Relaxed structures: Cu3Al

Biaxial strain was applied to Cu3Al in the (001) plane. Positive strain is tensile. Indices refer to the conventional cell of the ordered crystal (Pmmn). On the hexagonal axes of the simpler crystal in which Al and Cu aren't told apart, (001) is of the type {10-10}. The atoms and the rest of the lattice relaxed, so that the only stress is the imposed one.

Cu3Al (Pmmn), relaxed in PBEsol (VASP):
{"group": "Pmmn", "origin": 2, "cell": {"a": 4.179, "b": 5.124, "c": 4.477}, "sites": [["Al", "2a", 0.25, 0.25, 0.3364], ["Cu", "2b", 0.25, 0.75, 0.3325], ["Cu", "4e", 0.25, 0.5008, 0.8367]]}

Cu3Al (Pmmn), -1% biaxial strain in the (001) plane, relaxed in r2SCAN (VASP):
{"group": "Pmmn", "origin": 2, "cell": {"a": 4.15, "b": 5.082, "c": 4.523}, "sites": [["Al", "2a", 0.25, 0.25, 0.3385], ["Cu", "2b", 0.25, 0.75, 0.3361], ["Cu", "4e", 0.25, 0.5008, 0.8389]]}

Cu3Al (Pmmn), -1% biaxial strain in the (001) plane, relaxed in PBEsol (VASP):
{"group": "Pmmn", "origin": 2, "cell": {"a": 4.137, "b": 5.073, "c": 4.517}, "sites": [["Al", "2a", 0.25, 0.25, 0.3388], ["Cu", "2b", 0.25, 0.75, 0.3347], ["Cu", "4e", 0.25, 0.5009, 0.839]]}

Cu3Al (Pmmn), -2% biaxial strain in the (001) plane, relaxed in r2SCAN (VASP):
{"group": "Pmmn", "origin": 2, "cell": {"a": 4.108, "b": 5.031, "c": 4.569}, "sites": [["Al", "2a", 0.25, 0.25, 0.341], ["Cu", "2b", 0.25, 0.75, 0.3388], ["Cu", "4e", 0.25, 0.5009, 0.8415]]}

Cu3Al (Pmmn), -2% biaxial strain in the (001) plane, relaxed in PBEsol (VASP):
{"group": "Pmmn", "origin": 2, "cell": {"a": 4.095, "b": 5.022, "c": 4.561}, "sites": [["Al", "2a", 0.25, 0.25, 0.3411], ["Cu", "2b", 0.25, 0.75, 0.3371], ["Cu", "4e", 0.25, 0.501, 0.8413]]}

Cu3Al (Pmmn), -3% biaxial strain in the (001) plane, relaxed in r2SCAN (VASP):
{"group": "Pmmn", "origin": 2, "cell": {"a": 4.066, "b": 4.979, "c": 4.611}, "sites": [["Al", "2a", 0.25, 0.25, 0.343], ["Cu", "2b", 0.25, 0.75, 0.3406], ["Cu", "4e", 0.25, 0.501, 0.8433]]}

Cu3Al (Pmmn), -3% biaxial strain in the (001) plane, relaxed in PBEsol (VASP):
{"group": "Pmmn", "origin": 2, "cell": {"a": 4.054, "b": 4.971, "c": 4.605}, "sites": [["Al", "2a", 0.25, 0.25, 0.3432], ["Cu", "2b", 0.25, 0.75, 0.3389], ["Cu", "4e", 0.25, 0.5011, 0.8432]]}

Cu3Al (Pmmn), -3% biaxial strain in the (001) plane, other dimensions held, relaxed in r2SCAN (VASP):
{"group": "Pmmn", "origin": 2, "cell": {"a": 4.066, "b": 4.979, "c": 4.484}, "sites": [["Al", "2a", 0.25, 0.25, 0.3404], ["Cu", "2b", 0.25, 0.75, 0.3375], ["Cu", "4e", 0.25, 0.5008, 0.8405]]}

Cu3Al (Pmmn), -3% biaxial strain in the (001) plane, other dimensions held, relaxed in PBEsol (VASP):
{"group": "Pmmn", "origin": 2, "cell": {"a": 4.054, "b": 4.971, "c": 4.476}, "sites": [["Al", "2a", 0.25, 0.25, 0.3404], ["Cu", "2b", 0.25, 0.75, 0.3367], ["Cu", "4e", 0.25, 0.501, 0.8405]]}
